Relaxed structures: CaP4

Films of CaP4 with (010) faces were cut to different thicknesses. Each has the bulk's composition, and bare surfaces. The in-plane lattice was held at the bulk's, and all atoms relaxed.

CaP4 (P21/c), relaxed in HSE06:
{"group": "P2_1/c", "cell": {"a": 5.735, "b": 5.232, "c": 7.791, "beta": 97.65}, "sites": [["Ca", "2a", 0, 0, 0], ["P", "4e", 0.2887, 0.7095, 0.259], ["P", "4e", 0.4054, 0.0949, 0.6021]]}

CaP4 (P21/c), relaxed in r2SCAN+D3(BJ)-ATM:
{"group": "P2_1/c", "cell": {"a": 5.69, "b": 5.204, "c": 7.784, "beta": 98.45}, "sites": [["Ca", "2a", 0, 0, 0], ["P", "4e", 0.2865, 0.7038, 0.2598], ["P", "4e", 0.4034, 0.0975, 0.6008]]}

The (010) surface of CaP4 (P21/c), 5.2 Å film, relaxed in HSE06:
10
Lattice="7.792 0.0277 0 -0.7815 5.6813 0 0 0 17.7168" pbc="T T F"
P 5.466 4.566 6.888
P 0.686 3.016 7.426
P 6.377 2.931 7.643
Ca 2.943 5.095 8.19
P 1.663 1.505 8.642
P 5.559 1.519 9.075
Ca 6.839 5.109 9.527
P 2.481 2.917 10.073
P 4.582 3.03 10.291
P 1.57 4.552 10.829

The (010) surface of CaP4 (P21/c), 5.2 Å film, relaxed in PBEsol:
10
Lattice="7.7536 0.0022 0 -0.796 5.645 0 0 0 17.7168" pbc="T T F"
P 5.436 4.576 6.94
P 0.679 3.04 7.522
P 6.325 2.87 7.63
Ca 2.914 5.011 8.212
P 1.642 1.444 8.652
P 5.519 1.445 9.064
Ca 6.791 5.012 9.505
P 2.448 2.868 10.087
P 4.556 3.041 10.195
P 1.559 4.575 10.776

The (010) surface of CaP4 (P21/c), 5.2 Å film, relaxed in r2SCAN:
10
Lattice="7.8144 -0.0106 0 -0.8116 5.6628 0 0 0 17.7168" pbc="T T F"
P 5.449 4.516 6.89
P 0.668 3.013 7.405
P 6.373 2.876 7.638
Ca 2.934 5.059 8.209
P 1.677 1.498 8.589
P 5.585 1.493 9.127
Ca 6.841 5.054 9.508
P 2.466 2.881 10.079
P 4.575 3.008 10.312
P 1.542 4.521 10.827

The (010) surface of CaP4 (P21/c), 5.2 Å film, relaxed in r2SCAN+D3(BJ)-ATM:
10
Lattice="7.7848 -0.0244 0 -0.8186 5.631 0 0 0 17.7168" pbc="T T F"
P 5.422 4.488 6.888
P 0.667 2.992 7.394
P 6.345 2.849 7.634
Ca 2.903 5.021 8.192
P 1.67 1.483 8.586
P 5.563 1.47 9.131
Ca 6.795 5.009 9.524
P 2.453 2.861 10.083
P 4.559 2.98 10.323
P 1.529 4.5 10.829

The (010) surface of CaP4 (P21/c), 7.7 Å film, relaxed in HSE06:
15
Lattice="7.792 0.0277 0 -0.7815 5.6813 0 0 0 20.2956" pbc="T T F"
P 0.716 3.044 7.146
P 5.575 4.97 7.209
Ca 2.777 5.338 7.695
P 6.509 3.322 7.854
P 1.702 1.711 8.532
P 5.651 1.646 8.971
P 2.596 3.295 9.718
Ca 0 0 10.148
P 4.415 2.414 10.578
P 1.359 4.063 11.325
P 5.309 3.998 11.763
P 0.501 2.387 12.442
Ca 4.234 0.371 12.6
P 1.436 0.739 13.086
P 6.294 2.665 13.149

The (010) surface of CaP4 (P21/c), 7.7 Å film, relaxed in PBEsol:
15
Lattice="7.7536 0.0022 0 -0.796 5.645 0 0 0 20.2956" pbc="T T F"
P 0.708 3.093 7.176
P 5.516 5.044 7.388
Ca 2.726 5.333 7.72
P 6.467 3.335 7.921
P 1.674 1.707 8.525
P 5.624 1.602 8.98
P 2.588 3.289 9.7
Ca 0 0 10.148
P 4.369 2.358 10.596
P 1.334 4.045 11.316
P 5.284 3.94 11.771
P 0.49 2.312 12.374
Ca 4.231 0.314 12.575
P 1.441 0.603 12.908
P 6.25 2.555 13.119

The (010) surface of CaP4 (P21/c), 7.7 Å film, relaxed in r2SCAN:
15
Lattice="7.8144 -0.0106 0 -0.8116 5.6628 0 0 0 20.2956" pbc="T T F"
P 0.704 3.046 7.144
P 5.573 4.935 7.218
Ca 2.78 5.317 7.691
P 6.519 3.288 7.865
P 1.707 1.696 8.503
P 5.665 1.607 9
P 2.597 3.276 9.707
Ca 0 0 10.148
P 4.405 2.377 10.589
P 1.337 4.046 11.296
P 5.296 3.957 11.792
P 0.483 2.365 12.431
Ca 4.223 0.335 12.605
P 1.43 0.717 13.078
P 6.298 2.607 13.152

The (010) surface of CaP4 (P21/c), 7.7 Å film, relaxed in r2SCAN+D3(BJ)-ATM:
15
Lattice="7.7848 -0.0244 0 -0.8186 5.631 0 0 0 20.2956" pbc="T T F"
P 0.697 3.029 7.145
P 5.545 4.909 7.23
Ca 2.758 5.286 7.687
P 6.489 3.261 7.876
P 1.697 1.68 8.503
P 5.64 1.58 9.008
P 2.587 3.258 9.703
Ca 0 0 10.148
P 4.379 2.349 10.592
P 1.326 4.026 11.287
P 5.269 3.927 11.793
P 0.477 2.345 12.42
Ca 4.208 0.321 12.608
P 1.421 0.698 13.066
P 6.27 2.578 13.151

The (010) surface of CaP4 (P21/c), 10.3 Å film, relaxed in HSE06:
20
Lattice="7.792 0.0277 0 -0.7815 5.6813 0 0 0 22.8745" pbc="T T F"
P 5.538 4.805 7.145
P 0.684 2.987 7.231
Ca 2.782 5.255 7.691
P 6.434 3.156 7.853
P 1.74 1.646 8.544
P 5.587 1.494 8.989
P 2.674 3.22 9.724
Ca 6.988 5.496 9.862
P 4.398 2.208 10.687
P 1.342 3.972 11.245
P 5.238 3.986 11.63
P 0.502 2.195 12.188
Ca 3.093 5.482 13.012
P 6.57 3.234 13.151
P 1.691 1.48 13.886
P 5.636 1.66 14.331
P 2.538 3.142 15.022
Ca 6.678 5.269 15.183
P 4.58 3.001 15.644
P 1.642 4.792 15.73

The (010) surface of CaP4 (P21/c), 10.3 Å film, relaxed in PBEsol:
20
Lattice="7.7536 0.0022 0 -0.796 5.645 0 0 0 22.8745" pbc="T T F"
P 0.658 3.021 7.325
P 5.46 4.81 7.312
Ca 2.719 5.217 7.728
P 6.354 3.095 7.932
P 1.744 1.641 8.571
P 5.546 1.39 9.04
P 2.698 3.211 9.745
Ca 6.979 5.393 9.844
P 4.368 2.146 10.752
P 1.344 3.958 11.255
P 5.22 3.959 11.619
P 0.491 2.145 12.123
Ca 3.102 5.392 13.031
P 6.574 3.212 13.129
P 1.669 1.389 13.834
P 5.621 1.642 14.303
P 2.477 3.094 14.943
Ca 6.596 5.219 15.147
P 4.535 3.023 15.55
P 1.583 4.809 15.563

The (010) surface of CaP4 (P21/c), 10.3 Å film, relaxed in r2SCAN:
20
Lattice="7.8144 -0.0106 0 -0.8116 5.6628 0 0 0 22.8745" pbc="T T F"
P 5.526 4.755 7.145
P 0.665 2.983 7.232
Ca 2.776 5.223 7.682
P 6.43 3.102 7.853
P 1.749 1.635 8.516
P 5.595 1.447 9.02
P 2.675 3.206 9.722
Ca 6.981 5.426 9.837
P 4.389 2.176 10.705
P 1.324 3.964 11.225
P 5.231 3.959 11.65
P 0.481 2.182 12.17
Ca 3.074 5.431 13.038
P 6.582 3.201 13.153
P 1.688 1.453 13.855
P 5.657 1.63 14.358
P 2.523 3.107 15.021
Ca 6.683 5.218 15.193
P 4.572 2.978 15.642
P 1.619 4.761 15.73

The (010) surface of CaP4 (P21/c), 10.3 Å film, relaxed in r2SCAN+D3(BJ)-ATM:
20
Lattice="7.7848 -0.0244 0 -0.8186 5.631 0 0 0 22.8745" pbc="T T F"
P 0.655 2.956 7.237
P 5.499 4.728 7.176
Ca 2.748 5.184 7.682
P 6.4 3.073 7.882
P 1.747 1.62 8.522
P 5.566 1.417 9.041
P 2.669 3.188 9.728
Ca 6.949 5.395 9.862
P 4.361 2.148 10.723
P 1.311 3.944 11.218
P 5.204 3.931 11.656
P 0.469 2.16 12.152
Ca 3.057 5.407 13.013
P 6.561 3.175 13.147
P 1.673 1.429 13.833
P 5.639 1.608 14.352
P 2.507 3.086 14.993
Ca 6.641 5.172 15.192
P 4.547 2.944 15.638
P 1.606 4.74 15.699

The (010) surface of CaP4 (P21/c), 12.9 Å film, relaxed in HSE06:
25
Lattice="7.792 0.0277 0 -0.7815 5.6813 0 0 0 25.4534" pbc="T T F"
P 0.719 3.074 7.2
P 5.583 4.94 7.151
Ca 2.807 5.341 7.681
P 6.479 3.286 7.85
P 1.785 1.751 8.522
P 5.596 1.628 8.961
P 2.676 3.329 9.74
Ca 6.991 5.662 9.885
P 4.445 2.352 10.679
P 1.288 4.046 11.219
P 5.288 4.111 11.65
P 0.428 2.286 12.197
Ca 3.896 0.014 12.727
P 6.583 3.423 13.257
P 1.723 1.598 13.803
P 5.722 1.663 14.234
P 2.565 3.357 14.775
Ca 0.019 0.047 15.569
P 4.335 2.38 15.713
P 1.415 4.081 16.492
P 5.225 3.959 16.932
P 0.532 2.423 17.604
Ca 4.204 0.368 17.773
P 1.428 0.769 18.302
P 6.291 2.635 18.254

The (010) surface of CaP4 (P21/c), 12.9 Å film, relaxed in PBEsol:
25
Lattice="7.7536 0.0022 0 -0.796 5.645 0 0 0 25.4534" pbc="T T F"
P 0.692 3.122 7.292
P 5.504 4.989 7.342
Ca 2.735 5.33 7.737
P 6.406 3.278 7.959
P 1.788 1.779 8.568
P 5.531 1.576 9.021
P 2.677 3.36 9.796
Ca 6.949 5.623 9.908
P 4.409 2.332 10.763
P 1.239 4.048 11.243
P 5.266 4.11 11.693
P 0.389 2.249 12.166
Ca 3.877 0.001 12.727
P 6.569 3.398 13.288
P 1.692 1.537 13.761
P 5.718 1.6 14.21
P 2.548 3.315 14.69
Ca 0.008 0.025 15.546
P 4.281 2.287 15.658
P 1.427 4.071 16.432
P 5.17 3.868 16.885
P 0.551 2.37 17.494
Ca 4.222 0.317 17.716
P 1.453 0.658 18.111
P 6.266 2.525 18.162

The (010) surface of CaP4 (P21/c), 12.9 Å film, relaxed in r2SCAN:
25
Lattice="7.8144 -0.0106 0 -0.8116 5.6628 0 0 0 25.4534" pbc="T T F"
P 0.704 3.075 7.196
P 5.572 4.897 7.151
Ca 2.801 5.317 7.671
P 6.478 3.241 7.85
P 1.797 1.748 8.493
P 5.604 1.588 8.989
P 2.674 3.324 9.741
Ca 6.985 5.6 9.86
P 4.44 2.329 10.694
P 1.263 4.034 11.199
P 5.289 4.087 11.675
P 0.407 2.267 12.184
Ca 3.907 -0.005 12.727
P 6.595 3.385 13.269
P 1.714 1.565 13.778
P 5.739 1.618 14.254
P 2.562 3.324 14.759
Ca 0.018 0.052 15.593
P 4.329 2.328 15.712
P 1.399 4.064 16.465
P 5.206 3.904 16.96
P 0.524 2.411 17.603
Ca 4.201 0.335 17.783
P 1.431 0.755 18.302
P 6.299 2.577 18.258

The (010) surface of CaP4 (P21/c), 12.9 Å film, relaxed in r2SCAN+D3(BJ)-ATM:
25
Lattice="7.7848 -0.0244 0 -0.8186 5.631 0 0 0 25.4534" pbc="T T F"
P 0.697 3.057 7.214
P 5.548 4.875 7.187
Ca 2.779 5.283 7.683
P 6.45 3.218 7.885
P 1.799 1.741 8.51
P 5.575 1.566 9.018
P 2.669 3.314 9.761
Ca 6.953 5.572 9.886
P 4.418 2.31 10.722
P 1.245 4.017 11.203
P 5.266 4.068 11.694
P 0.392 2.248 12.177
Ca 3.892 -0.012 12.727
P 6.574 3.359 13.277
P 1.7 1.539 13.759
P 5.721 1.59 14.25
P 2.548 3.297 14.731
Ca 0.013 0.034 15.568
P 4.297 2.293 15.692
P 1.392 4.04 16.436
P 5.167 3.866 16.944
P 0.516 2.388 17.568
Ca 4.187 0.324 17.77
P 6.269 2.549 18.239
P 1.418 0.732 18.267
